Relaxed structures: GaP

In GaP, a fraction x of the P atoms was replaced by N. Every composition used one cell of 8 atoms with 4 of these sites, and the atoms and the lattice relaxed.

GaP (C2/m), relaxed in r2SCAN (VASP):
{"group": "C2/m", "cell": {"a": 6.652, "b": 3.841, "c": 6.744, "beta": 109.21}, "sites": [["Ga", "4i", 0.0636, 0.5, 0.6928], ["P", "4i", 0.058, 0, 0.1726]]}

Ga4P3N (Cm), relaxed in r2SCAN (VASP):
{"group": "Cm", "cell": {"a": 12.362, "b": 3.7, "c": 6.388, "beta": 100.25}, "sites": [["Ga", "2a", 0.1455, 0.5, 0.1827], ["Ga", "2a", 0.1495, 0, 0.754], ["Ga", "2a", 0.3461, 0.5, 0.2613], ["Ga", "2a", 0.3506, 0, 0.8006], ["N", "2a", 0.0833, 0, 0.0264], ["P", "2a", 0.0829, 0.5, 0.5303], ["P", "2a", 0.4036, 0, 0.4694], ["P", "2a", 0.4386, 0.5, 0.9753]]}

Ga4P3N (Cm), relaxed in PBEsol (VASP) (doubtful: it relaxed to a cell whose proportions differ from the given one's by over 8%):
{"group": "Cm", "cell": {"a": 12.344, "b": 3.685, "c": 6.371, "beta": 100.29}, "sites": [["Ga", "2a", 0.1499, 0.5, 0.1993], ["Ga", "2a", 0.1542, 0, 0.7395], ["Ga", "2a", 0.3507, 0.5, 0.2449], ["Ga", "2a", 0.3547, 0, 0.8186], ["N", "2a", 0.4159, 0.5, 0.973], ["P", "2a", 0.0613, 0, 0.0247], ["P", "2a", 0.0967, 0.5, 0.5302], ["P", "2a", 0.4166, 0, 0.4699]]}

Ga2PN (C2/m), relaxed in r2SCAN (VASP):
{"group": "C2/m", "cell": {"a": 12.004, "b": 3.52, "c": 6.023, "beta": 100.57}, "sites": [["Ga", "4i", 0.1032, 0, 0.5504], ["Ga", "4i", 0.1035, 0.5, 0.0142], ["N", "4i", 0.1594, 0.5, 0.7198], ["P", "4i", 0.1919, 0, 0.2302]]}

Ga2PN (C2/m), relaxed in PBEsol (VASP) (doubtful: it relaxed to a cell whose proportions differ from the given one's by over 8%):
{"group": "C2/m", "cell": {"a": 11.992, "b": 3.497, "c": 6.01, "beta": 100.47}, "sites": [["Ga", "4i", 0.103, 0, 0.5519], ["Ga", "4i", 0.1031, 0.5, 0.0132], ["N", "4i", 0.1588, 0.5, 0.72], ["P", "4i", 0.1919, 0, 0.2318]]}

Ga4PN3 (Cm), relaxed in r2SCAN (VASP):
{"group": "Cm", "cell": {"a": 11.578, "b": 3.337, "c": 5.802, "beta": 99.8}, "sites": [["Ga", "2a", 0.135, 0.5, 0.2029], ["Ga", "2a", 0.1442, 0, 0.7275], ["Ga", "2a", 0.3488, 0.5, 0.2497], ["Ga", "2a", 0.3582, 0, 0.8149], ["N", "2a", 0.0625, 0, 0.0227], ["N", "2a", 0.0883, 0.5, 0.5297], ["N", "2a", 0.4279, 0.5, 0.9735], ["P", "2a", 0.4351, 0, 0.479]]}

Ga4PN3 (Cm), relaxed in PBEsol (VASP) (doubtful: it relaxed to a cell whose proportions differ from the given one's by over 8%):
{"group": "Cm", "cell": {"a": 11.57, "b": 3.298, "c": 5.811, "beta": 99.55}, "sites": [["Ga", "2a", 0.1344, 0.5, 0.2021], ["Ga", "2a", 0.1444, 0, 0.7279], ["Ga", "2a", 0.3474, 0.5, 0.2461], ["Ga", "2a", 0.3579, 0, 0.8169], ["N", "2a", 0.0619, 0, 0.0218], ["N", "2a", 0.089, 0.5, 0.5288], ["N", "2a", 0.4295, 0.5, 0.9747], ["P", "2a", 0.4356, 0, 0.4817]]}

GaN (C2/m), relaxed in r2SCAN (VASP):
{"group": "C2/m", "cell": {"a": 5.476, "b": 3.16, "c": 5.839, "beta": 108.25}, "sites": [["Ga", "4i", 0.0736, 0.5, 0.7209], ["N", "4i", 0.0458, 0, 0.1374]]}

GaN (C2/m), relaxed in PBEsol (VASP) (doubtful: it relaxed to a cell whose proportions differ from the given one's by over 8%):
{"group": "C2/m", "cell": {"a": 5.451, "b": 3.147, "c": 5.824, "beta": 108.17}, "sites": [["Ga", "4i", 0.0736, 0.5, 0.7204], ["N", "4i", 0.0453, 0, 0.136]]}
